Relaxed structures: AlNbCN

In AlNbCN, every N atom was replaced by O or P. Each began in the structure of AlNbCN, and the atoms and the lattice relaxed within its symmetry.

AlNbCN (P3m1), relaxed in PBEsol (our DFT code):
{"group": "P3m1", "cell": {"a": 3.223, "c": 5.52}, "sites": [["Al", "1b", "1/3", "2/3", 0.9989], ["C", "1b", "1/3", "2/3", 0.3624], ["N", "1c", "2/3", "1/3", 0.8943], ["Nb", "1c", "2/3", "1/3", 0.5144]]}

AlNbCN (P3m1), relaxed in AM05 (VASP):
{"group": "P3m1", "cell": {"a": 3.219, "c": 5.514}, "sites": [["Al", "1b", "1/3", "2/3", 0.9987], ["C", "1b", "1/3", "2/3", 0.3626], ["N", "1c", "2/3", "1/3", 0.8941], ["Nb", "1c", "2/3", "1/3", 0.5146]]}

AlNbCO (P3m1), unstable to distortion according to a learned potential, relaxed in AM05 (VASP):
{"group": "P3m1", "cell": {"a": 3.18, "c": 5.651}, "sites": [["Al", "1b", "1/3", "2/3", 0.992], ["C", "1b", "1/3", "2/3", 0.3437], ["Nb", "1c", "2/3", "1/3", 0.508], ["O", "1c", "2/3", "1/3", 0.9264]]}

AlNbCP (P3m1), relaxed in AM05 (VASP):
{"group": "P3m1", "cell": {"a": 3.69, "c": 5.358}, "sites": [["Al", "1b", "1/3", "2/3", 0.0497], ["C", "1b", "1/3", "2/3", 0.4222], ["Nb", "1c", "2/3", "1/3", 0.4136], ["P", "1c", "2/3", "1/3", 0.8845]]}

AlNbCO (P3m1), held on the lattice of AlNbCN, relaxed in PBEsol (our DFT code):
{"group": "P3m1", "cell": {"a": 3.223, "c": 5.52}, "sites": [["Al", "1b", "1/3", "2/3", 0.9867], ["C", "1b", "1/3", "2/3", 0.3453], ["Nb", "1c", "2/3", "1/3", 0.5087], ["O", "1c", "2/3", "1/3", 0.9293]]}

AlNbCO (P3m1), held on the lattice of AlNbCN, relaxed in AM05 (VASP):
{"group": "P3m1", "cell": {"a": 3.219, "c": 5.514}, "sites": [["Al", "1b", "1/3", "2/3", 0.9856], ["C", "1b", "1/3", "2/3", 0.3453], ["Nb", "1c", "2/3", "1/3", 0.509], ["O", "1c", "2/3", "1/3", 0.9301]]}
